Relaxed structures: MgLa2YO

One point defect at a time was put into MgLa2YO: La vacancy; Mg-on-La antisite; Y-on-La antisite. The perfect cell has 30 atoms. Its lattice was held, and the atoms relaxed.

MgLa2YO (P4/mmm), relaxed in r2SCAN:
{"group": "P4/mmm", "cell": {"a": 5.203, "c": 4.719}, "sites": [["La", "2e", 0, 0.5, 0.5], ["Mg", "1c", 0.5, 0.5, 0], ["O", "1b", 0, 0, 0.5], ["Y", "1a", 0, 0, 0]]}

MgLa2YO (P4/mmm), relaxed in PBEsol:
{"group": "P4/mmm", "cell": {"a": 5.112, "c": 4.673}, "sites": [["La", "2e", 0, 0.5, 0.5], ["Mg", "1c", 0.5, 0.5, 0], ["O", "1b", 0, 0, 0.5], ["Y", "1a", 0, 0, 0]]}

MgLa2YO (P4/mmm), relaxed in r2SCAN+SOC:
{"group": "P4/mmm", "cell": {"a": 5.205, "c": 4.717}, "sites": [["La", "2e", 0, 0.5, 0.5], ["Mg", "1c", 0.5, 0.5, 0], ["O", "1b", 0, 0, 0.5], ["Y", "1a", 0, 0, 0]]}

A neutral La vacancy in MgLa2YO (P4/mmm), 30-atom cell, relaxed in r2SCAN:
{"group": "Fmmm", "cell": {"a": 10.406, "b": 10.406, "c": 28.313}, "sites": [["La", "4b", 0, 0, 0.5], ["La", "8e", 0.25, 0.25, 0], ["La", "8i", 0, 0, 0.1679], ["La", "8i", 0, 0, 0.3368], ["La", "16j", 0.25, 0.25, 0.1649], ["Mg", "8c", 0, 0.25, 0.25], ["Mg", "16m", 0, 0.2485, 0.4169], ["O", "8g", 0.2416, 0, 0.5], ["O", "16n", 0.25, 0, 0.3348], ["Y", "8d", 0.25, 0, 0.25], ["Y", "16n", 0.233, 0, 0.0806]]}

A neutral La vacancy in MgLa2YO (P4/mmm), 30-atom cell, relaxed in PBEsol:
{"group": "Fmmm", "cell": {"a": 10.224, "b": 10.224, "c": 28.039}, "sites": [["La", "4b", 0, 0, 0.5], ["La", "8e", 0.25, 0.25, 0], ["La", "8i", 0, 0, 0.168], ["La", "8i", 0, 0, 0.3361], ["La", "16j", 0.25, 0.25, 0.1651], ["Mg", "8c", 0, 0.25, 0.25], ["Mg", "16m", 0, 0.2474, 0.4168], ["O", "8g", 0.2459, 0, 0.5], ["O", "16n", 0.2499, 0, 0.1653], ["Y", "8d", 0.25, 0, 0.25], ["Y", "16n", 0.2339, 0, 0.0807]]}

A neutral Mg-on-La antisite in MgLa2YO (P4/mmm), 30-atom cell, relaxed in r2SCAN:
{"group": "Fmmm", "cell": {"a": 10.406, "b": 10.406, "c": 28.313}, "sites": [["La", "4b", 0, 0, 0.5], ["La", "8e", 0.25, 0.25, 0], ["La", "8i", 0, 0, 0.166], ["La", "8i", 0, 0, 0.3354], ["La", "16j", 0.25, 0.25, 0.1661], ["Mg", "4a", 0, 0, 0], ["Mg", "8c", 0, 0.25, 0.25], ["Mg", "16m", 0, 0.247, 0.0819], ["O", "8g", 0.2433, 0, 0], ["O", "16n", 0.2483, 0, 0.3342], ["Y", "8d", 0.25, 0, 0.25], ["Y", "16n", 0.2415, 0, 0.0818]]}

A neutral Mg-on-La antisite in MgLa2YO (P4/mmm), 30-atom cell, relaxed in PBEsol:
{"group": "Fmmm", "cell": {"a": 10.224, "b": 10.224, "c": 28.039}, "sites": [["La", "4b", 0, 0, 0.5], ["La", "8e", 0.25, 0.25, 0], ["La", "8i", 0, 0, 0.1664], ["La", "8i", 0, 0, 0.3351], ["La", "16j", 0.25, 0.25, 0.1664], ["Mg", "4a", 0, 0, 0], ["Mg", "8c", 0, 0.25, 0.25], ["Mg", "16m", 0, 0.2479, 0.0821], ["O", "8g", 0.2418, 0, 0], ["O", "16n", 0.2488, 0, 0.334], ["Y", "8d", 0.25, 0, 0.25], ["Y", "16n", 0.2422, 0, 0.082]]}

A neutral Y-on-La antisite in MgLa2YO (P4/mmm), 30-atom cell, relaxed in r2SCAN:
{"group": "Fmmm", "cell": {"a": 10.406, "b": 10.406, "c": 28.313}, "sites": [["La", "4b", 0, 0, 0.5], ["La", "8e", 0.25, 0.25, 0], ["La", "8i", 0, 0, 0.1658], ["La", "8i", 0, 0, 0.334], ["La", "16j", 0.25, 0.25, 0.1667], ["Mg", "8c", 0, 0.25, 0.25], ["Mg", "16m", 0, 0.2485, 0.0822], ["O", "8g", 0.2318, 0, 0], ["O", "16n", 0.2492, 0, 0.3336], ["Y", "4a", 0, 0, 0], ["Y", "8d", 0.25, 0, 0.25], ["Y", "16n", 0.2468, 0, 0.083]]}

A neutral Y-on-La antisite in MgLa2YO (P4/mmm), 30-atom cell, relaxed in PBEsol:
{"group": "Fmmm", "cell": {"a": 10.224, "b": 10.224, "c": 28.039}, "sites": [["La", "4b", 0, 0, 0.5], ["La", "8e", 0.25, 0.25, 0], ["La", "8i", 0, 0, 0.1661], ["La", "8i", 0, 0, 0.3341], ["La", "16j", 0.25, 0.25, 0.1667], ["Mg", "8c", 0, 0.25, 0.25], ["Mg", "16m", 0, 0.2484, 0.0823], ["O", "8g", 0.2351, 0, 0], ["O", "16n", 0.2493, 0, 0.3336], ["Y", "4a", 0, 0, 0], ["Y", "8d", 0.25, 0, 0.25], ["Y", "16n", 0.247, 0, 0.083]]}

A neutral Y-on-La antisite in MgLa2YO (P4/mmm), 30-atom cell, relaxed in r2SCAN+SOC:
{"group": "Fmmm", "cell": {"a": 10.409, "b": 10.409, "c": 28.3}, "sites": [["La", "4b", 0, 0, 0.5], ["La", "8e", 0.25, 0.25, 0], ["La", "8i", 0, 0, 0.1658], ["La", "8i", 0, 0, 0.334], ["La", "16j", 0.25, 0.25, 0.1667], ["Mg", "8c", 0, 0.25, 0.25], ["Mg", "16m", 0, 0.2485, 0.0822], ["O", "8g", 0.2318, 0, 0], ["O", "16n", 0.2492, 0, 0.3336], ["Y", "4a", 0, 0, 0], ["Y", "8d", 0.25, 0, 0.25], ["Y", "16n", 0.2468, 0, 0.083]]}
